Relaxed structures: Ni2PtF8

The outermost plane of F on both faces of a (001) film of Ni2PtF8 was replaced by H, Cl or Br. The film has 22 atoms in its cell. They relaxed, at the in-plane lattice that an earlier step gave it.

A (001) film of Ni2PtF8, about 8 Å thick (on the ordered crystal's own axes), spin-polarized, not the ground state, relaxed in PBEsol:
22
Lattice="5.698 0 0 -1.8157 5.401 0 0 0 19.4382" pbc="T T F"
F 4.214 1.067 6.346
F 1.433 0.654 6.509
F 3.719 3.834 6.509
F 1.136 3.279 6.71
Ni 2.671 2.176 6.809
Pt 5.513 0.133 7.51
F -0.227 1.802 8.545
F 2.102 5.042 8.545
Ni 0.854 3.482 8.582
F -0.731 4.621 8.686
F 2.466 2.323 8.78
F 0.946 3.416 10.658
F 4.143 1.118 10.752
F 1.31 0.697 10.893
Ni 2.558 2.257 10.856
F 3.639 3.938 10.893
Pt 5.412 0.205 11.929
Ni 0.741 3.563 12.629
F 2.275 2.46 12.729
F -0.307 1.905 12.929
F 1.979 5.085 12.929
F -0.802 4.672 13.092

A (001) film of Ni2PtF8, about 8 Å thick (on the ordered crystal's own axes), spin-polarized, not the ground state, relaxed in r2SCAN:
22
Lattice="5.698 0 0 -1.8157 5.401 0 0 0 19.4382" pbc="T T F"
F 4.226 1.058 6.327
F 1.425 0.643 6.504
F 3.727 3.845 6.504
F 1.127 3.286 6.713
Ni 2.668 2.178 6.795
Pt 5.51 0.135 7.504
F -0.233 1.792 8.54
F 2.109 5.051 8.54
Ni 0.849 3.485 8.603
F -0.755 4.638 8.691
F 2.484 2.311 8.777
F 4.167 1.101 10.747
F 0.928 3.428 10.661
Ni 2.563 2.254 10.835
F 1.303 0.688 10.898
F 3.645 3.947 10.898
Pt 5.416 0.203 11.934
Ni 0.744 3.561 12.644
F 2.285 2.453 12.725
F -0.315 1.894 12.934
F 1.987 5.096 12.934
F -0.814 4.681 13.111

A (001) film of Ni2PtF8, about 8 Å thick (on the ordered crystal's own axes), with H for the outermost F, spin-polarized, relaxed in PBEsol:
22
Lattice="5.698 0 0 -1.8157 5.401 0 0 0 19.7458" pbc="T T F"
H 0.917 0.567 5.758
H 3.637 4.351 5.758
H 4.597 0.791 6.087
Pt -1.809 5.396 6.836
F 2.423 2.354 7.02
F -0.248 4.274 7.707
Ni 3.765 1.389 7.978
F 0.02 1.589 8.409
Ni 1.242 3.203 8.408
F 2.383 4.876 8.409
F 2.707 2.15 9.437
F 0.705 3.589 10.308
F 1.029 0.863 11.337
Ni 2.17 2.536 11.338
F 3.392 4.15 11.337
Ni -0.353 4.35 11.767
F 3.66 1.465 12.039
F 0.989 3.385 12.726
Pt 5.221 0.343 12.909
H -1.185 4.948 13.658
H -0.225 1.388 13.988
H 2.495 5.172 13.988

A (001) film of Ni2PtF8, about 8 Å thick (on the ordered crystal's own axes), with H for the outermost F, spin-polarized, relaxed in r2SCAN:
22
Lattice="5.698 0 0 -1.8157 5.401 0 0 0 19.7458" pbc="T T F"
H 0.938 0.542 5.705
H 3.667 4.339 5.705
H 4.626 0.77 6.01
Pt -1.796 5.387 6.768
F 2.422 2.355 6.995
F -0.251 4.276 7.687
Ni 3.758 1.395 7.976
F 0.005 1.598 8.362
Ni 1.244 3.202 8.402
F 2.369 4.888 8.362
F 2.721 2.14 9.447
F 0.691 3.599 10.298
Ni 2.168 2.537 11.344
F 1.043 0.851 11.384
F 3.407 4.141 11.384
Ni -0.346 4.344 11.77
F 3.663 1.463 12.059
F 0.99 3.384 12.751
Pt 5.208 0.352 12.978
H -1.214 4.969 13.735
H -0.255 1.4 14.04
H 2.474 5.197 14.04

A (001) film of Ni2PtF8, about 8 Å thick (on the ordered crystal's own axes), with Cl for the outermost F, spin-polarized, relaxed in PBEsol:
22
Lattice="5.698 0 0 -1.8157 5.401 0 0 0 19.7458" pbc="T T F"
Cl 4.822 0.629 5.254
Cl 2.102 0.334 6.083
Cl 4.236 3.302 6.083
F 1.493 3.023 6.816
Pt -1.68 5.304 7.151
Ni 3.002 1.938 7.303
F -0.108 1.645 8.241
F 2.289 4.979 8.241
Ni 0.969 3.399 8.593
F -0.623 4.544 8.679
F 2.559 2.257 9.164
F 0.853 3.483 10.582
F 4.035 1.195 11.067
Ni 2.443 2.34 11.153
F 1.123 0.76 11.505
F 3.52 4.094 11.505
Ni 0.41 3.801 12.443
Pt 5.092 0.435 12.594
F 1.919 2.716 12.93
Cl 3.125 0.004 13.663
Cl 4.874 2.437 13.663
Cl -1.41 5.11 14.492

A (001) film of Ni2PtF8, about 8 Å thick (on the ordered crystal's own axes), with Cl for the outermost F, spin-polarized, relaxed in r2SCAN:
22
Lattice="5.698 0 0 -1.8157 5.401 0 0 0 19.7458" pbc="T T F"
Cl 4.858 0.604 5.159
Cl 2.125 0.295 6.025
Cl 4.28 3.293 6.025
F 1.578 2.961 6.834
Pt -1.67 5.296 7.087
Ni 3.088 1.876 7.335
F -0.138 1.637 8.17
F 2.286 5.01 8.17
Ni 0.969 3.4 8.578
F -0.639 4.555 8.643
F 2.57 2.248 9.171
F 0.842 3.491 10.575
F 4.051 1.184 11.103
Ni 2.443 2.34 11.168
F 1.126 0.729 11.576
F 3.55 4.102 11.576
Ni 0.324 3.863 12.411
Pt 5.082 0.443 12.659
F 1.833 2.778 12.912
Cl 3.103 0.043 13.721
Cl 4.83 2.446 13.721
Cl -1.446 5.135 14.587

A (001) film of Ni2PtF8, about 8 Å thick (on the ordered crystal's own axes), with Br for the outermost F, spin-polarized, relaxed in PBEsol:
22
Lattice="5.698 0 0 -1.8157 5.401 0 0 0 19.7458" pbc="T T F"
Br 4.966 0.526 4.858
Br 2.285 0.266 5.889
Br 4.359 3.15 5.889
F 1.685 2.885 6.857
Pt -1.631 5.268 7.013
Ni 3.206 1.791 7.434
F -0.132 1.649 8.165
F 2.277 5 8.165
Ni 1.01 3.37 8.554
F -0.598 4.525 8.573
F 2.587 2.236 9.211
F 0.825 3.503 10.535
F 4.01 1.214 11.172
Ni 2.402 2.369 11.192
F 1.135 0.739 11.581
F 3.544 4.09 11.581
Ni 0.206 3.948 12.312
Pt 5.043 0.471 12.733
F 1.727 2.854 12.889
Br 2.942 0.073 13.857
Br 4.751 2.589 13.857
Br -1.554 5.213 14.887

A (001) film of Ni2PtF8, about 8 Å thick (on the ordered crystal's own axes), with Br for the outermost F, spin-polarized, relaxed in r2SCAN:
22
Lattice="5.698 0 0 -1.8157 5.401 0 0 0 19.7458" pbc="T T F"
Br 4.986 0.512 4.754
Br 2.296 0.246 5.809
Br 4.381 3.147 5.809
F 1.738 2.846 6.873
Pt -1.623 5.262 6.935
Ni 3.256 1.755 7.445
F -0.149 1.64 8.107
F 2.28 5.019 8.107
Ni 1.01 3.37 8.544
F -0.613 4.537 8.517
F 2.604 2.224 9.223
F 0.808 3.515 10.523
F 4.025 1.202 11.229
Ni 2.402 2.369 11.202
F 1.132 0.72 11.639
F 3.561 4.099 11.639
Ni 0.156 3.984 12.301
Pt 5.035 0.477 12.811
F 1.674 2.893 12.873
Br 2.932 0.093 13.937
Br 4.729 2.592 13.937
Br -1.574 5.227 14.992
